Crystal record: Ge3SnSe2Te2 (Pmmm)

This crystal was modelled from Pb3SnSe2Te2 (Pmmm; itself made from PbSe by substitution) by replacing Pb by Ge.

How was it computed?
VASP relaxed the cell in r2SCAN, with PBE PAW potentials (Ge_d, Se, Sn_d, Te), a 500 eV cutoff, Gaussian smearing of 0.1 eV. A copy was also relaxed with PBEsol (VASP) and the machine-learned potential PET-MAD-S 1.6.

Computing times, on virtual CPUs of a shared server
Method | k-points | One run
r2SCAN (VASP) | 10×7×5 | not given
r2SCAN (GPAW) | 10×7×5 | 5.1 min on 8 CPUs
PBEsol (VASP) | 10×7×5 | not given
PET-MAD-S 1.6 | n/a | under 1 s on 1 CPU
One run is the wall time to compute the 8-atom cell from scratch, at fixed geometry with those k-points, plus any analysis of its bands, orbitals and charges, which differs between methods.

A machine-learned potential finds that this structure, once disturbed, distorts and gains at least 37 meV per atom.

Where are the atoms?
The crystal is orthorhombic (Pmmm). Its primitive cell in JSON:
{"lattice_angstrom": [[4.1608, 0.0, 0.0], [0.0, 5.9505, 0.0], [0.0, 0.0, 8.3347]], "species": ["Se", "Se", "Sn", "Te", "Te", "Ge", "Ge", "Ge"], "fractional": [[0.5, 0.0, 0.2619], [0.5, 0.0, 0.7381], [0.0, 0.0, 0.0], [0.0, 0.5, 0.0], [0.0, 0.5, 0.5], [0.5, 0.5, 0.2531], [0.0, 0.0, 0.5], [0.5, 0.5, 0.7469]]}

Sn has 4 Se at 3.02 and 2 Te at 2.98 Å.

What does the calculation predict?
Property | Method and value
Formation energy (eV/atom) | r2SCAN gives −0.094, PBEsol gives −0.172, PET-MAD-S 1.6 gives −0.106
Volume per atom (Å³) | r2SCAN gives 25.79, PBEsol gives 24.98, PET-MAD-S 1.6 gives 25.94

It has no band gap in r2SCAN.

What is known of its stability?
At 0 K, PET-MAD-S 1.6 finds it unstable, with imaginary vibration at the zone centre (down to 124i cm⁻¹).